Relaxed structures: Hg3SSe2

In Hg3SSe2, every Hg atom was replaced by Zn or Cd. Each began in the structure of Hg3SSe2, and the atoms and the lattice relaxed within its symmetry.

Hg3SSe2 (Cmc21), relaxed in SOGGA11 (VASP):
{"group": "Cmc2_1", "cell": {"a": 13.334, "b": 7.701, "c": 7.317}, "sites": [["Hg", "4a", 0, 0.159, 0.9971], ["Hg", "8b", 0.1622, 0.3286, 0.4855], ["S", "4a", 0, 0.1636, 0.3642], ["Se", "8b", 0.1656, 0.3324, 0.8638]]}

Zn3SSe2 (Cmc21), relaxed in PBEsol (our DFT code):
{"group": "Cmc2_1", "cell": {"a": 11.735, "b": 6.772, "c": 6.421}, "sites": [["S", "4a", 0, 0.1625, 0.636], ["Se", "8b", 0.1649, 0.3317, 0.1364], ["Zn", "4a", 0, 0.1554, 0.9989], ["Zn", "8b", 0.1607, 0.327, 0.5163]]}

Cd3SSe2 (Cmc21), relaxed in SOGGA11 (VASP):
{"group": "Cmc2_1", "cell": {"a": 13.249, "b": 7.65, "c": 7.207}, "sites": [["Cd", "4a", 0, 0.1576, 0.9978], ["Cd", "8b", 0.1619, 0.3284, 0.484], ["S", "4a", 0, 0.1634, 0.3648], ["Se", "8b", 0.1653, 0.3321, 0.8645]]}

Cd3SSe2 (Cmc21), held on the lattice of Hg3SSe2, relaxed in PBEsol (our DFT code):
{"group": "Cmc2_1", "cell": {"a": 12.83, "b": 7.402, "c": 6.984}, "sites": [["Cd", "4a", 0, 0.1569, 0.0006], ["Cd", "8b", 0.1616, 0.3281, 0.5165], ["S", "4a", 0, 0.163, 0.6351], ["Se", "8b", 0.165, 0.3317, 0.1358]]}

Cd3SSe2 (Cmc21), held on the lattice of Hg3SSe2, relaxed in SOGGA11 (VASP):
{"group": "Cmc2_1", "cell": {"a": 13.335, "b": 7.701, "c": 7.317}, "sites": [["Cd", "4a", 0, 0.1575, 0.998], ["Cd", "8b", 0.1619, 0.3286, 0.485], ["S", "4a", 0, 0.1636, 0.3642], ["Se", "8b", 0.1653, 0.332, 0.8638]]}

Cd3SSe2 (Cmc21), held on the lattice of Hg3SSe2, relaxed in r2SCAN (our DFT code):
{"group": "Cmc2_1", "cell": {"a": 12.938, "b": 7.462, "c": 7.049}, "sites": [["Cd", "4a", 0, 0.157, 0.0007], ["Cd", "8b", 0.1617, 0.3283, 0.5164], ["S", "4a", 0, 0.1633, 0.6352], ["Se", "8b", 0.165, 0.3315, 0.1358]]}
